Relaxed structures: AgNi8In3

Hydrostatic pressure was applied to AgNi8In3. The atoms and the lattice relaxed at each pressure.

AgNi8In3 (R3m), at 2.5 GPa, relaxed in r2SCAN (VASP):
{"group": "R3m", "cell": {"a": 4.812, "c": 23.569}, "sites": [["Ag", "3a", 0, 0, 0.3144], ["In", "3a", 0, 0, 0.1923], ["In", "3a", 0, 0, 0.6832], ["In", "3a", 0, 0, 0.8107], ["Ni", "3a", 0, 0, 0.0001], ["Ni", "3a", 0, 0, 0.4999], ["Ni", "9b", 0.0015, 0.5007, 0.7505], ["Ni", "9b", 0.1677, 0.3354, 0.5828]]}

AgNi8In3 (R3m), at 2.5 GPa, relaxed in PBEsol (VASP):
{"group": "R3m", "cell": {"a": 4.79, "c": 23.475}, "sites": [["Ag", "3a", 0, 0, 0.3145], ["In", "3a", 0, 0, 0.1925], ["In", "3a", 0, 0, 0.6831], ["In", "3a", 0, 0, 0.8107], ["Ni", "3a", 0, 0, 0], ["Ni", "3a", 0, 0, 0.4998], ["Ni", "9b", 0.0013, 0.5006, 0.7504], ["Ni", "9b", 0.1676, 0.3353, 0.5829]]}

AgNi8In3 (R3m), at 5 GPa, relaxed in r2SCAN (VASP):
{"group": "R3m", "cell": {"a": 4.79, "c": 23.457}, "sites": [["Ag", "3a", 0, 0, 0.3143], ["In", "3a", 0, 0, 0.1921], ["In", "3a", 0, 0, 0.6834], ["In", "3a", 0, 0, 0.8108], ["Ni", "3a", 0, 0, 0], ["Ni", "3a", 0, 0, 0.4999], ["Ni", "9b", 0.0014, 0.5007, 0.7504], ["Ni", "9b", 0.1677, 0.3353, 0.5828]]}

AgNi8In3 (R3m), at 5 GPa, relaxed in PBEsol (VASP):
{"group": "R3m", "cell": {"a": 4.769, "c": 23.363}, "sites": [["Ag", "3a", 0, 0, 0.6856], ["In", "3a", 0, 0, 0.1892], ["In", "3a", 0, 0, 0.3167], ["In", "3a", 0, 0, 0.8077], ["Ni", "3a", 0, 0, 0.5002], ["Ni", "3a", 0, 0, 0], ["Ni", "9b", 0.0019, 0.5009, 0.7504], ["Ni", "9b", 0.1673, 0.3346, 0.583]]}

AgNi8In3 (R3m), at 7.5 GPa, relaxed in r2SCAN (VASP):
{"group": "R3m", "cell": {"a": 4.769, "c": 23.352}, "sites": [["Ag", "3a", 0, 0, 0.6858], ["In", "3a", 0, 0, 0.1891], ["In", "3a", 0, 0, 0.3164], ["In", "3a", 0, 0, 0.8081], ["Ni", "3a", 0, 0, 0.5001], ["Ni", "3a", 0, 0, 0], ["Ni", "9b", 0.0019, 0.501, 0.7504], ["Ni", "9b", 0.1673, 0.3347, 0.5829]]}

AgNi8In3 (R3m), at 7.5 GPa, relaxed in PBEsol (VASP):
{"group": "R3m", "cell": {"a": 4.748, "c": 23.26}, "sites": [["Ag", "3a", 0, 0, 0.3143], ["In", "3a", 0, 0, 0.1921], ["In", "3a", 0, 0, 0.6835], ["In", "3a", 0, 0, 0.8109], ["Ni", "3a", 0, 0, 0], ["Ni", "3a", 0, 0, 0.4999], ["Ni", "9b", 0.0012, 0.5006, 0.7503], ["Ni", "9b", 0.1676, 0.3351, 0.583]]}

AgNi8In3 (R3m), at 10 GPa, relaxed in r2SCAN (VASP):
{"group": "R3m", "cell": {"a": 4.75, "c": 23.254}, "sites": [["Ag", "3a", 0, 0, 0.3141], ["In", "3a", 0, 0, 0.1917], ["In", "3a", 0, 0, 0.6837], ["In", "3a", 0, 0, 0.811], ["Ni", "3a", 0, 0, 0], ["Ni", "3a", 0, 0, 0.4999], ["Ni", "9b", 0.0013, 0.5006, 0.7504], ["Ni", "9b", 0.1676, 0.3352, 0.5829]]}

AgNi8In3 (R3m), at 10 GPa, relaxed in PBEsol (VASP):
{"group": "R3m", "cell": {"a": 4.729, "c": 23.166}, "sites": [["Ag", "3a", 0, 0, 0.3142], ["In", "3a", 0, 0, 0.1919], ["In", "3a", 0, 0, 0.6836], ["In", "3a", 0, 0, 0.8109], ["Ni", "3a", 0, 0, 0], ["Ni", "3a", 0, 0, 0.4999], ["Ni", "9b", 0.0011, 0.5006, 0.7503], ["Ni", "9b", 0.1675, 0.3351, 0.583]]}
